Relaxed structures from a DFT study of Pt on Ga's site in GaAs (F-43m)

They can include metastable forms and reference structures, such as a clean host or a free molecule. Learned potentials proposed many of the starting structures, and made any amorphous part.

A periodic cell (As27Ga26Pt, charge +3), relaxed in HSE06:
54
Lattice="-8.502 0 8.502 0 8.502 8.502 -8.502 8.502 0" pbc="T T T"
Ga -5.659 5.657 0.046
Ga -2.834 2.841 0.059
Ga -5.661 2.863 2.815
Ga -2.87 5.672 2.834
Ga -2.881 0.084 2.883
Ga -0.111 2.86 2.862
Ga -8.445 5.647 2.883
Ga -5.672 8.471 2.853
As -4.257 4.248 4.25
As -7.093 7.096 4.285
As -9.931 9.914 4.3
Ga -5.642 0.085 5.616
Ga -8.406 2.858 5.635
Ga -0.083 5.654 5.621
Ga -2.846 8.472 5.644
Ga -2.854 2.861 5.682
Ga -11.323 5.669 5.69
Ga -5.648 5.673 5.659
Ga -8.507 8.5 5.704
Ga -5.69 11.324 5.683
As -7.088 4.278 7.088
As -9.93 7.088 7.097
As -4.258 7.1 7.087
As -12.747 9.911 7.092
As -7.093 9.922 7.095
As -9.917 12.748 7.096
Ga -5.679 2.844 8.434
Ga -8.509 5.689 8.5
Ga -2.864 5.659 8.451
Ga -11.335 8.5 8.507
Ga -5.686 8.502 8.496
Ga -8.509 11.327 8.502
Pt -8.511 16.907 8.511
As -9.929 4.279 9.912
As -12.765 7.099 9.915
As -7.089 7.087 9.905
As -15.679 9.874 9.881
As -9.928 9.922 9.907
As -4.271 9.914 9.909
As -12.772 12.734 9.934
As -7.105 12.751 9.911
As -9.928 15.593 9.967
Ga -5.699 5.672 11.315
Ga -8.511 8.501 11.296
Ga -11.332 11.321 11.32
As -9.929 7.098 12.714
As -7.087 9.915 12.7
As -15.581 12.73 12.74
As -12.762 9.946 12.754
As -9.946 12.722 12.772
As -12.761 15.542 12.755
As -15.6 15.603 15.545
As -9.835 9.865 15.624
As -12.75 12.734 15.573

A periodic cell (As27Ga26Pt, charge -3), relaxed in HSE06:
54
Lattice="-8.502 0 8.502 0 8.502 8.502 -8.502 8.502 0" pbc="T T T"
As -4.25 4.264 4.25
As -7.091 7.088 4.22
As -9.926 9.924 4.232
Ga -8.503 8.502 5.648
Ga -5.682 5.69 5.679
Ga -11.323 11.344 5.683
As -7.078 4.218 7.08
As -9.919 7.073 7.083
As -4.221 7.085 7.093
As -12.772 9.924 7.08
As -7.079 9.927 7.08
As -9.917 12.798 7.089
Pt -8.504 0.015 8.503
Ga -8.502 5.631 8.502
Ga -11.354 8.502 8.501
Ga -5.648 8.502 8.503
Ga -8.502 11.365 8.501
Ga -14.199 11.297 8.575
Ga -11.295 14.213 8.585
As -9.924 4.217 9.926
As -12.783 7.087 9.911
As -7.083 7.075 9.921
As -15.631 9.872 9.875
As -9.922 9.928 9.925
As -4.229 9.924 9.926
As -12.754 12.75 9.905
As -7.087 12.799 9.914
As -9.883 15.657 9.888
Ga -11.323 5.691 11.322
Ga -14.21 8.575 11.294
Ga -16.932 11.294 11.307
Ga -5.683 11.344 11.319
Ga -14.166 14.134 11.342
Ga -8.582 14.214 11.294
Ga -11.323 16.937 11.324
Ga -8.502 8.502 11.356
Ga -11.359 11.345 11.366
As -9.912 7.086 12.785
As -12.751 9.886 12.755
As -7.077 9.923 12.773
As -15.604 12.75 12.752
As -9.897 12.747 12.757
As -12.753 15.563 12.754
Ga -14.143 11.346 14.145
Ga -11.295 8.575 14.212
Ga -8.573 11.292 14.202
Ga -11.34 14.129 14.164
Ga -16.923 14.214 14.213
Ga -14.183 16.938 14.183
As -9.871 9.87 15.633
As -12.749 12.747 15.607
As -15.622 15.659 15.622
Ga -11.303 11.294 16.93
Ga -14.211 14.215 16.921

A periodic cell (As27Ga26Pt, charge -1, net moment 2 μB), relaxed in HSE06:
54
Lattice="-8.502 0 8.502 0 8.502 8.502 -8.502 8.502 0" pbc="T T T"
Ga -2.813 0.003 2.815
Ga -5.623 8.488 2.879
As -4.249 4.242 4.252
As -7.077 7.068 4.262
As -9.912 9.919 4.256
Ga -2.874 8.493 5.627
Ga -5.689 0.004 5.688
Ga -5.687 5.633 5.689
Ga -8.496 8.493 5.671
Ga -11.325 11.34 5.679
As -7.096 4.19 7.095
As -9.914 7.069 7.09
As -4.258 7.069 7.079
As -12.749 9.919 7.093
As -7.084 9.927 7.088
As -9.917 12.781 7.087
Pt -8.507 0.189 8.499
Ga -8.502 5.629 8.502
Ga -11.334 8.493 8.507
Ga -5.668 8.493 8.498
Ga -8.5 11.359 8.503
Ga -11.301 14.221 8.527
Ga -14.178 11.293 8.551
As -9.907 4.189 9.909
As -12.743 7.068 9.927
As -7.089 7.07 9.915
As -9.917 9.927 9.918
As -4.252 9.921 9.912
As -12.744 12.767 9.908
As -7.084 12.783 9.92
As -9.851 15.672 9.866
As -15.522 9.833 9.991
Ga -11.314 5.633 11.316
Ga -8.506 8.493 11.334
Ga -16.954 11.294 11.332
Ga -5.678 11.34 11.324
Ga -11.338 11.351 11.34
Ga -14.164 14.163 11.341
Ga -8.528 14.216 11.309
As -9.924 7.069 12.745
As -9.91 12.769 12.743
As -12.752 9.932 12.754
As -7.091 9.92 12.75
As -15.596 12.768 12.762
As -12.753 15.6 12.754
Ga -8.557 11.299 14.169
Ga -14.166 11.351 14.168
Ga -16.978 14.219 14.202
Ga -11.343 14.162 14.165
As -9.987 9.853 15.511
As -12.763 12.769 15.599
As -15.645 15.674 15.651
Ga -11.332 11.297 16.949
Ga -14.201 14.218 16.978

A periodic cell (As27Ga26Pt, charge +2, net moment 1 μB), relaxed in DD-RSH-CAM:
54
Lattice="-8.502 0 8.502 0 8.502 8.502 -8.502 8.502 0" pbc="T T T"
Ga -2.838 2.815 0.022
Ga -5.667 5.689 0.034
Ga -0.052 2.822 2.841
Ga -5.68 2.862 2.82
Ga -2.847 5.645 2.828
Ga -2.867 0.088 2.862
Ga -8.47 5.681 2.861
Ga -5.637 8.468 2.883
As -4.258 4.242 4.25
As -7.084 7.086 4.286
As -9.918 9.917 4.293
Ga -5.656 0.088 5.634
Ga -0.056 5.692 5.645
Ga -2.877 8.477 5.624
Ga -2.839 2.863 5.679
Ga -5.671 5.645 5.672
Ga -11.331 5.669 5.685
Ga -8.503 8.495 5.699
Ga -5.688 11.332 5.682
As -7.103 4.234 7.089
As -9.922 7.077 7.096
As -4.277 7.092 7.075
As -12.734 9.916 7.093
As -7.097 9.927 7.096
As -9.916 12.768 7.095
Ga -5.684 2.816 8.464
Ga -8.51 5.66 8.5
Ga -2.847 5.696 8.46
Ga -11.328 8.495 8.508
Ga -5.693 8.497 8.495
Ga -8.509 11.343 8.503
Pt -8.509 16.996 8.506
As -9.921 4.234 9.907
As -12.742 7.087 9.926
As -7.099 7.078 9.905
As -15.598 9.81 9.935
As -9.924 9.925 9.907
As -4.284 9.92 9.906
As -12.764 12.744 9.921
As -7.102 12.769 9.91
As -9.907 15.629 9.932
Ga -5.693 5.671 11.317
Ga -8.515 8.497 11.303
Ga -11.331 11.332 11.322
As -9.938 7.092 12.717
As -7.104 9.921 12.711
As -12.761 9.951 12.752
As -15.589 12.744 12.75
As -9.936 12.745 12.756
As -12.761 15.562 12.752
Ga -8.481 11.324 14.157
As -9.919 9.822 15.572
As -12.758 12.744 15.583
As -15.603 15.632 15.588

A periodic cell (As27Ga26Pt, charge +1), relaxed in DD-RSH-CAM:
54
Lattice="-8.502 0 8.502 0 8.502 8.502 -8.502 8.502 0" pbc="T T T"
Ga -2.836 0.09 2.834
Ga -2.808 5.599 2.812
Ga -8.484 5.731 2.828
Ga -8.475 11.282 2.833
Ga -5.556 8.435 2.948
As -4.249 4.231 4.251
As -7.065 7.066 4.299
As -9.9 9.922 4.286
Ga -2.933 8.447 5.568
Ga -5.67 0.088 5.663
Ga -5.689 5.597 5.694
Ga -11.332 5.675 5.674
Ga -8.491 8.49 5.695
Ga -11.322 11.361 5.684
Ga -5.681 11.356 5.685
As -7.11 4.17 7.104
As -9.905 7.064 7.098
As -4.295 7.071 7.067
As -12.721 9.919 7.104
As -7.091 9.935 7.094
As -9.908 12.788 7.091
Pt -8.502 0.208 8.507
Ga -8.502 5.624 8.502
Ga -14.183 5.733 8.524
Ga -2.817 5.735 8.473
Ga -11.309 8.489 8.513
Ga -5.693 8.491 8.494
Ga -14.178 11.28 8.524
Ga -2.829 11.284 8.466
Ga -8.499 11.363 8.505
As -9.897 4.169 9.898
As -12.707 7.066 9.938
As -7.098 7.065 9.905
As -9.91 9.935 9.911
As -4.28 9.926 9.898
As -12.746 12.769 9.911
As -7.091 12.793 9.914
As -9.846 15.704 9.859
As -15.484 9.721 10.031
Ga -5.674 5.676 11.329
Ga -8.51 8.491 11.31
Ga -11.321 11.356 11.321
Ga -5.683 11.36 11.32
As -9.936 7.072 12.71
As -7.106 9.926 12.721
As -9.917 12.776 12.739
As -12.75 9.979 12.756
As -15.592 12.769 12.763
As -12.752 15.596 12.752
Ga -8.524 5.735 14.18
Ga -8.542 11.29 14.163
As -10.012 9.748 15.478
As -12.762 12.772 15.595
As -15.653 15.708 15.658

A periodic cell (As27Ga26Pt, net moment 1 μB), relaxed in DD-RSH-CAM:
54
Lattice="-8.502 0 8.502 0 8.502 8.502 -8.502 8.502 0" pbc="T T T"
Ga -2.795 0.037 2.782
Ga -2.83 5.623 2.808
Ga -8.494 5.679 2.822
Ga -5.63 8.483 2.88
As -4.258 4.228 4.244
As -7.076 7.062 4.263
As -9.905 9.913 4.251
Ga -2.885 8.49 5.611
Ga -5.728 0.036 5.701
Ga -2.845 2.817 5.663
Ga -5.687 5.623 5.68
Ga -0.026 5.685 5.67
Ga -8.5 8.482 5.668
As -7.108 4.195 7.087
As -9.922 7.07 7.086
As -4.266 7.067 7.064
As -12.764 9.91 7.1
As -7.09 9.916 7.078
As -9.93 12.741 7.073
Pt -8.519 0.136 8.49
Ga -8.512 5.634 8.494
Ga -2.817 5.692 8.479
Ga -11.344 8.481 8.504
Ga -5.678 8.482 8.485
Ga -14.198 11.302 8.534
Ga -8.509 11.333 8.495
Ga -5.698 14.19 8.508
As -9.815 15.611 9.833
As -9.917 4.194 9.898
As -12.753 7.065 9.926
As -7.101 7.071 9.902
As -9.93 9.916 9.91
As -4.257 9.914 9.886
As -7.088 12.742 9.918
As -12.756 12.764 9.908
As -15.548 9.807 9.98
Ga -5.673 5.676 11.329
Ga -8.521 8.482 11.321
Ga -16.974 11.31 11.323
Ga -11.346 11.34 11.326
Ga -5.674 11.318 11.326
As -9.943 7.065 12.729
As -12.761 9.936 12.746
As -7.119 9.916 12.739
As -9.936 12.77 12.735
As -12.762 15.618 12.744
As -15.592 12.766 12.752
Ga -14.177 11.34 14.164
Ga -8.561 11.317 14.159
Ga -11.352 14.177 14.16
As -9.981 9.835 15.505
As -12.772 12.769 15.58
As -15.695 15.613 15.673
Ga -11.334 11.308 16.945

A periodic cell (As27Ga26Pt, charge -1), relaxed in DD-RSH-CAM:
54
Lattice="-8.502 0 8.502 0 8.502 8.502 -8.502 8.502 0" pbc="T T T"
As -4.261 4.237 4.242
As -7.078 7.074 4.234
As -9.904 9.916 4.222
Ga -2.87 2.781 5.649
Ga -8.502 8.487 5.649
Ga -0.034 5.632 5.652
Ga -5.673 5.666 5.674
As -7.095 4.237 7.08
As -9.933 7.087 7.08
As -4.223 7.079 7.068
As -12.808 9.908 7.103
As -7.078 9.907 7.07
As -9.947 12.697 7.058
Pt -8.502 0.037 8.502
Ga -8.511 5.66 8.494
Ga -11.373 8.486 8.502
Ga -5.65 8.486 8.485
Ga -8.512 11.311 8.493
Ga -11.307 14.158 8.488
Ga -5.718 14.159 8.493
Ga -14.213 11.337 8.556
As -9.771 15.52 9.811
As -9.929 4.237 9.907
As -12.803 7.08 9.917
As -7.089 7.088 9.909
As -15.623 9.903 9.934
As -9.943 9.906 9.918
As -4.218 9.911 9.885
As -7.078 12.702 9.926
As -12.754 12.771 9.915
Ga -11.241 16.991 11.239
Ga -11.354 5.667 11.31
Ga -5.657 5.688 11.337
Ga -8.521 8.486 11.338
Ga -14.206 8.551 11.319
Ga -11.363 11.332 11.343
Ga -5.656 11.286 11.336
Ga -16.963 11.359 11.325
Ga -8.49 14.136 11.332
As -12.759 9.897 12.748
As -15.573 12.772 12.75
As -9.945 12.769 12.743
As -12.76 15.651 12.746
As -9.946 7.074 12.752
As -7.12 9.917 12.764
Ga -5.784 8.487 14.247
Ga -11.313 8.553 14.175
Ga -14.156 11.332 14.151
Ga -8.564 11.351 14.17
Ga -11.363 14.185 14.153
As -9.894 9.895 15.569
As -12.766 12.77 15.58
As -15.757 15.519 15.674
Ga -11.309 11.333 16.931

A periodic cell (As27Ga26Pt, charge -2, net moment 1 μB), relaxed in DD-RSH-CAM:
54
Lattice="-8.502 0 8.502 0 8.502 8.502 -8.502 8.502 0" pbc="T T T"
As -4.258 4.242 4.239
As -7.088 7.068 4.214
As -9.917 9.911 4.216
Ga -8.503 8.486 5.637
Ga -5.682 5.668 5.668
Ga -11.349 11.302 5.655
As -7.088 4.219 7.074
As -9.926 7.075 7.074
As -4.225 7.069 7.073
As -12.793 9.908 7.082
As -7.083 9.906 7.069
As -9.935 12.738 7.063
Pt -8.5 0.065 8.492
Ga -8.508 5.639 8.49
Ga -11.367 8.486 8.494
Ga -5.65 8.486 8.486
Ga -8.508 11.331 8.49
Ga -11.303 14.173 8.529
Ga -14.201 11.314 8.557
As -9.828 15.586 9.824
As -9.925 4.219 9.909
As -12.791 7.07 9.908
As -7.089 7.075 9.908
As -15.603 9.894 9.912
As -9.932 9.906 9.912
As -4.224 9.909 9.899
As -7.082 12.741 9.915
As -12.754 12.755 9.905
Ga -11.336 5.668 11.311
Ga -14.201 8.546 11.303
Ga -8.512 8.486 11.344
Ga -16.948 11.319 11.309
Ga -11.36 11.329 11.345
Ga -5.67 11.303 11.322
Ga -14.163 14.159 11.335
Ga -8.545 14.169 11.296
Ga -11.276 16.95 11.265
As -12.756 9.884 12.745
As -15.591 12.754 12.745
As -9.921 12.751 12.741
As -12.756 15.61 12.742
As -9.927 7.067 12.765
As -7.098 9.91 12.766
Ga -14.154 11.329 14.143
Ga -11.353 14.154 14.149
Ga -11.312 8.546 14.183
Ga -8.57 11.314 14.179
Ga -16.976 14.167 14.185
Ga -14.241 16.948 14.216
As -9.908 9.887 15.58
As -12.758 12.751 15.583
As -15.687 15.582 15.656
Ga -11.312 11.31 16.926
Ga -14.213 14.173 16.95

A periodic cell (As27Ga26Pt, charge +3), relaxed in DD-RSH-CAM:
54
Lattice="-8.502 0 8.502 0 8.502 8.502 -8.502 8.502 0" pbc="T T T"
Ga -5.7 5.689 0.025
Ga -5.641 2.861 2.795
Ga -2.874 5.667 2.811
Ga -2.862 0.071 2.887
Ga -0.11 2.855 2.877
Ga -8.437 5.646 2.906
Ga -5.681 8.487 2.866
As -4.256 4.247 4.25
As -7.086 7.09 4.313
As -9.938 9.916 4.322
Ga -5.662 0.074 5.616
Ga -8.404 2.857 5.612
Ga -0.089 5.663 5.608
Ga -2.869 2.861 5.7
Ga -11.331 5.668 5.69
Ga -5.636 5.671 5.683
Ga -8.512 8.505 5.716
Ga -5.686 11.335 5.689
As -7.087 4.261 7.092
As -9.938 7.078 7.106
As -4.229 7.104 7.084
As -12.768 9.905 7.1
As -7.087 9.918 7.104
As -9.913 12.751 7.092
Ga -11.298 2.813 8.513
Ga -5.715 2.811 8.471
Ga -8.508 5.682 8.498
Ga -2.824 5.688 8.474
Ga -11.351 8.501 8.506
Ga -5.667 8.507 8.495
Ga -8.508 11.338 8.502
Pt -8.529 16.931 8.515
As -9.929 4.261 9.904
As -12.79 7.097 9.92
As -7.08 7.079 9.893
As -15.701 9.847 9.933
As -9.933 9.916 9.899
As -4.243 9.909 9.898
As -12.767 12.74 9.914
As -7.106 12.752 9.918
As -9.874 15.6 10.006
Ga -5.694 5.67 11.314
Ga -8.505 8.504 11.281
Ga -11.338 11.328 11.31
As -9.935 7.094 12.689
As -7.078 9.916 12.677
As -15.58 12.731 12.742
As -12.767 9.945 12.754
As -9.955 12.717 12.774
As -12.764 15.546 12.756
Ga -11.337 8.494 14.129
As -15.655 15.629 15.527
As -9.81 9.852 15.559
As -12.761 12.742 15.595

A periodic cell (As27Ga26Pt, charge -3), relaxed in DD-RSH-CAM:
54
Lattice="-8.502 0 8.502 0 8.502 8.502 -8.502 8.502 0" pbc="T T T"
As -4.25 4.265 4.25
As -7.091 7.087 4.218
As -9.928 9.925 4.231
Ga -8.503 8.502 5.647
Ga -5.682 5.691 5.679
Ga -11.322 11.346 5.683
As -7.077 4.217 7.079
As -9.919 7.074 7.084
As -4.219 7.084 7.092
As -12.773 9.925 7.078
As -7.08 9.928 7.08
As -9.917 12.8 7.089
Pt -8.505 0.021 8.502
Ga -8.502 5.629 8.502
Ga -11.355 8.502 8.501
Ga -5.647 8.503 8.503
Ga -8.502 11.366 8.501
Ga -14.202 11.294 8.575
Ga -11.293 14.216 8.587
As -9.925 4.216 9.927
As -12.785 7.087 9.911
As -7.084 7.076 9.92
As -15.633 9.869 9.873
As -9.922 9.928 9.925
As -4.229 9.925 9.928
As -12.754 12.749 9.902
As -7.087 12.802 9.914
As -9.878 15.662 9.884
Ga -11.323 5.692 11.321
Ga -14.212 8.575 11.293
Ga -16.932 11.291 11.304
Ga -5.683 11.346 11.319
Ga -14.168 14.133 11.341
Ga -8.584 14.216 11.292
Ga -11.321 16.936 11.323
Ga -8.502 8.502 11.357
Ga -11.359 11.345 11.366
As -9.912 7.085 12.786
As -12.751 9.882 12.755
As -7.075 9.924 12.773
As -15.607 12.749 12.752
As -9.893 12.746 12.757
As -12.753 15.562 12.754
Ga -14.142 11.345 14.144
Ga -11.293 8.574 14.214
Ga -8.573 11.288 14.204
Ga -11.339 14.128 14.165
Ga -16.921 14.216 14.215
Ga -14.185 16.936 14.185
As -9.868 9.867 15.635
As -12.749 12.746 15.61
As -15.626 15.664 15.626
Ga -11.3 11.291 16.93
Ga -14.213 14.217 16.919

A periodic cell (As27Ga26Pt, charge -1, net moment 2 μB), relaxed in DD-RSH-CAM:
54
Lattice="-8.502 0 8.502 0 8.502 8.502 -8.502 8.502 0" pbc="T T T"
Ga -2.811 0.002 2.812
Ga -5.621 8.485 2.882
As -4.25 4.243 4.252
As -7.078 7.066 4.263
As -9.912 9.92 4.256
Ga -2.877 8.489 5.624
Ga -5.691 0.002 5.69
Ga -5.689 5.631 5.691
Ga -8.496 8.493 5.67
Ga -11.325 11.341 5.68
As -7.097 4.187 7.096
As -9.913 7.069 7.09
As -4.259 7.067 7.08
As -12.75 9.92 7.092
As -7.084 9.927 7.088
As -9.916 12.783 7.087
Pt -8.507 0.198 8.499
Ga -8.502 5.627 8.502
Ga -11.335 8.493 8.507
Ga -5.667 8.493 8.499
Ga -8.5 11.36 8.503
Ga -11.298 14.224 8.529
Ga -14.181 11.289 8.553
As -9.907 4.186 9.908
As -12.742 7.066 9.926
As -7.089 7.07 9.914
As -9.917 9.927 9.918
As -4.251 9.921 9.913
As -12.743 12.767 9.905
As -7.084 12.785 9.92
As -9.845 15.679 9.859
As -15.52 9.827 9.993
Ga -11.313 5.631 11.315
Ga -8.506 8.493 11.335
Ga -16.952 11.291 11.33
Ga -5.678 11.34 11.324
Ga -11.338 11.352 11.339
Ga -14.164 14.163 11.341
Ga -8.53 14.219 11.306
As -9.924 7.068 12.744
As -9.907 12.77 12.743
As -12.752 9.935 12.754
As -7.09 9.921 12.751
As -15.599 12.768 12.763
As -12.753 15.602 12.754
Ga -8.558 11.296 14.171
Ga -14.166 11.352 14.169
Ga -16.976 14.222 14.204
Ga -11.342 14.161 14.165
As -9.989 9.848 15.509
As -12.763 12.769 15.602
As -15.652 15.681 15.657
Ga -11.329 11.294 16.947
Ga -14.204 14.221 16.977
